Relaxed structures: Mg2FeO4

One point defect at a time was put into Mg2FeO4: O vacancy; Fe vacancy; N interstitial. The perfect cell has 28 atoms. Its lattice was held, and the atoms relaxed.

Mg2FeO4 (I41/amd), spin-polarized, relaxed in r2SCAN:
{"group": "I4_1/amd", "origin": 2, "cell": {"a": 5.876, "c": 8.336}, "sites": [["Fe", "4a", 0, 0.25, 0.875], ["Mg", "8d", 0, 0, 0.5], ["O", "16h", 0, 0.0025, 0.2525]]}

A neutral O vacancy in Mg2FeO4 (I41/amd), 28-atom cell, spin-polarized, relaxed in r2SCAN:
27
Lattice="0 4.1678 -4.1547 0 4.1678 4.1547 8.3095 0 0" pbc="T T T"
Fe 0.58 4.742 -3.551
Mg 3.143 3.107 -3.088
O 3.039 5.179 -3.14
Mg 3.138 1.065 -1.05
O 3.115 3.081 -1.075
O 7.23 3.056 -1.116
Mg 7.178 5.016 -1.079
O 0.893 5.15 -1.123
O 5.223 5.263 -1.091
Mg 1.084 3.108 -1.046
Fe 4.148 4.17 -0.001
Mg 7.181 3.093 0.844
O 7.238 5.107 0.929
O 5.286 7.305 0.932
Mg 5.18 1.031 1.02
O 0.895 3.08 0.992
Mg 0.995 5.179 1.013
O 3.058 5.215 1.046
O 7.224 1.149 1.131
O 5.224 3.076 1.086
O 1.069 7.237 1.062
Fe 6.211 6.182 2.005
Fe 2.09 2.178 2.162
Mg 5.029 3.077 3.063
O 5.281 5.102 3.122
O 1.057 5.234 3.09
O 3.125 3.232 3.222

A neutral O vacancy in Mg2FeO4 (I41/amd), 28-atom cell, spin-polarized, relaxed in PBEsol:
27
Lattice="0 4.1579 -4.1542 0 4.1579 4.1542 8.3083 0 0" pbc="T T T"
Fe 0.589 4.742 -3.564
Mg 3.149 3.099 -3.087
O 3.028 5.173 -3.138
Mg 3.148 1.067 -1.057
O 7.276 3.036 -1.122
O 3.113 3.091 -1.064
Mg 7.183 4.998 -1.075
O 0.902 5.161 -1.104
O 5.22 5.239 -1.09
Mg 1.079 3.112 -1.042
Fe 4.15 4.162 0.003
Mg 7.184 3.083 0.84
O 7.265 5.099 0.939
O 5.241 7.281 0.936
Mg 5.179 1.016 1.013
O 0.902 3.062 1.005
Mg 0.997 5.176 1.019
O 3.056 5.198 1.038
O 7.238 1.126 1.122
O 5.22 3.067 1.078
O 1.071 7.244 1.063
Fe 6.209 6.165 2.005
Fe 2.082 2.16 2.156
Mg 5.016 3.068 3.065
O 5.24 5.095 3.118
O 1.068 5.222 3.09
O 3.096 3.213 3.209

A neutral Fe vacancy in Mg2FeO4 (I41/amd), 28-atom cell, spin-polarized, relaxed in r2SCAN:
{"group": "C222", "cell": {"a": 8.309, "b": 8.336, "c": 8.309}, "sites": [["Fe", "2c", 0, 0.5, 0.5], ["Fe", "4k", 0.25, 0.25, 0.7547], ["Mg", "8l", 0.1218, 0.1216, 0.3778], ["Mg", "8l", 0.1233, 0.377, 0.12], ["O", "8l", 0.1164, 0.3834, 0.3853], ["O", "8l", 0.1218, 0.379, 0.8733], ["O", "8l", 0.1251, 0.1244, 0.621], ["O", "8l", 0.1499, 0.1508, 0.1536]]}

A neutral Fe vacancy in Mg2FeO4 (I41/amd), 28-atom cell, spin-polarized, relaxed in PBEsol:
{"group": "C222", "cell": {"a": 8.308, "b": 8.316, "c": 8.308}, "sites": [["Fe", "2c", 0, 0.5, 0.5], ["Fe", "4k", 0.25, 0.25, 0.754], ["Mg", "8l", 0.1223, 0.1223, 0.3772], ["Mg", "8l", 0.1234, 0.3766, 0.1202], ["O", "8l", 0.1165, 0.3834, 0.3856], ["O", "8l", 0.1224, 0.3778, 0.8716], ["O", "8l", 0.1257, 0.1255, 0.6217], ["O", "8l", 0.15, 0.1503, 0.1528]]}

A neutral N interstitial in Mg2FeO4 (I41/amd), 28-atom cell, spin-polarized, relaxed in r2SCAN:
{"group": "C2", "cell": {"a": 8.309, "b": 8.336, "c": 8.309, "beta": 90.0}, "sites": [["Fe", "2a", 0, 0.001, 0], ["Fe", "2b", 0, 0.3311, 0.5], ["Fe", "4c", 0.2456, 0.7597, 0.759], ["Mg", "4c", 0.1138, 0.8979, 0.3704], ["Mg", "4c", 0.1243, 0.6322, 0.1022], ["Mg", "4c", 0.1281, 0.3746, 0.8831], ["Mg", "4c", 0.1421, 0.1072, 0.6477], ["N", "2b", 0, 0.5639, 0.5], ["O", "4c", 0.0947, 0.6371, 0.4117], ["O", "4c", 0.1076, 0.1505, 0.3927], ["O", "4c", 0.1147, 0.6186, 0.8657], ["O", "4c", 0.1175, 0.3906, 0.1276], ["O", "4c", 0.125, 0.8707, 0.1355], ["O", "4c", 0.1262, 0.8844, 0.6127], ["O", "4c", 0.1383, 0.1305, 0.8775], ["O", "4c", 0.1539, 0.3479, 0.6407]]}

A neutral N interstitial in Mg2FeO4 (I41/amd), 28-atom cell, spin-polarized, relaxed in PBEsol:
{"group": "C2", "cell": {"a": 8.308, "b": 8.316, "c": 8.308, "beta": 90.0}, "sites": [["Fe", "2a", 0, 0.0019, 0], ["Fe", "2b", 0, 0.3434, 0.5], ["Fe", "4c", 0.2473, 0.759, 0.7568], ["Mg", "4c", 0.1142, 0.8972, 0.3705], ["Mg", "4c", 0.1225, 0.6313, 0.107], ["Mg", "4c", 0.1287, 0.3742, 0.8813], ["Mg", "4c", 0.1417, 0.11, 0.6422], ["N", "2b", 0, 0.5621, 0.5], ["O", "4c", 0.0943, 0.6371, 0.4077], ["O", "4c", 0.1074, 0.1516, 0.3917], ["O", "4c", 0.1175, 0.3879, 0.1267], ["O", "4c", 0.1178, 0.6203, 0.8677], ["O", "4c", 0.1225, 0.873, 0.1314], ["O", "4c", 0.1266, 0.8835, 0.6153], ["O", "4c", 0.1375, 0.126, 0.8782], ["O", "4c", 0.1579, 0.3452, 0.644]]}
